Relaxed structures: MnTe

Shear strain was applied to MnTe between [0001] and [1-100]. The strain is the decrease of the right angle between them, in hundredths of a radian. Only the atoms relaxed in the strained cells.

MnTe (P63/mmc), +0.75% shear strain between [0001] and [1-100], spin-polarized, relaxed in PBEsol (VASP) (doubtful):
{"group": "C2/m", "cell": {"a": 6.908, "b": 3.988, "c": 6.24, "beta": 90.43}, "sites": [["Mn", "2a", 0, 0, 0], ["Mn", "2c", 0, 0, 0.5], ["Te", "4i", 0.1667, 0.5, 0.25]]}

MnTe (P63/mmc), +1.5% shear strain between [0001] and [1-100], spin-polarized, relaxed in PBEsol (VASP) (doubtful):
{"group": "C2/m", "cell": {"a": 6.908, "b": 3.988, "c": 6.24, "beta": 90.86}, "sites": [["Mn", "2a", 0, 0, 0], ["Mn", "2c", 0, 0, 0.5], ["Te", "4i", 0.1666, 0.5, 0.25]]}

MnTe (P63/mmc), +2.25% shear strain between [0001] and [1-100], spin-polarized, relaxed in PBEsol (VASP) (doubtful):
{"group": "C2/m", "cell": {"a": 6.908, "b": 3.988, "c": 6.241, "beta": 91.29}, "sites": [["Mn", "2a", 0, 0, 0], ["Mn", "2c", 0, 0, 0.5], ["Te", "4i", 0.1665, 0.5, 0.25]]}
